Crystal record: La8AgSn2 (C2/m)

The starting structure is a calculated one from the Alexandria database (agm003528653).

Structure relaxed by r2SCAN in our DFT code. Also run on that structure: the hybrid HSE06 (our DFT code). Relaxed separately: PBEsol (our DFT code) and the machine-learned potential PET-MAD-S 1.6.

Computing times, on virtual CPUs of a shared AMD EPYC server
Method | k-points | One run
r2SCAN (our DFT code) | 6×5×6 | 2.2 min on 2 CPUs
r2SCAN (VASP) | 6×5×6 | not given
PBEsol (our DFT code) | 6×5×6 | 2.2 min on 1 CPU
TM (VASP) | 6×5×6 | not given
r2SCAN+rVV10 (our DFT code) | 6×5×6 | 89 s on 2 CPUs
HSE06 (our DFT code) | 6×5×6 | 1.7 min on 12 CPUs
PET-MAD-S 1.6 | n/a | under 1 s on 1 CPU
One run is the wall time to compute the 11-atom cell from scratch, at fixed geometry with those k-points, plus any analysis of its bands, orbitals and charges, which differs between methods.

HSE06 tends to make a metal's bands too wide and its moments too large, so a GGA is often nearer to measurement. The density of states is a broadened average over interpolated bands, and can be 20% or more from the value at the Fermi level itself.

Property | r2SCAN | HSE06 | PBEsol | PET-MAD-S 1.6
Formation energy (eV/atom) | −0.417 | n/a | −0.359 | −0.412
Volume per atom (Å³) | 33.34 | n/a | 31.21 | 31.72
Bulk modulus (GPa) | n/a | n/a | 37 | 40
Density of states within 0.4 eV of E_F (states/eV per atom) | 1.11 | 0.86 | 1.22 | n/a
Shear modulus (GPa) | n/a | n/a | 11 | 13
Debye temperature from elasticity (K) | n/a | n/a | 133 | 148
Highest phonon at Γ (cm⁻¹) | n/a | n/a | 136 | 139

It has no band gap in r2SCAN, and the states at the Fermi level are mainly La d. It has none in HSE06 either.

At 0 K, PBEsol finds no imaginary vibration at the zone centre, though PET-MAD-S 1.6 finds a vibration that is very soft or unstable.

{"space_group": "C2/m (No. 12)", "abc_angstrom": [20.267, 5.369, 7.045], "angles": [90, 106.91, 90], "sites": [["Ag", "2a", 0, 0, 0], ["Sn", "4i", 0.3241, 0, 0.265], ["La", "4i", 0.091, 0, 0.468], ["La", "4i", 0.8448, 0, 0.0113], ["La", "4i", 0.2842, 0, 0.6952], ["La", "4i", 0.4871, 0, 0.2172]]}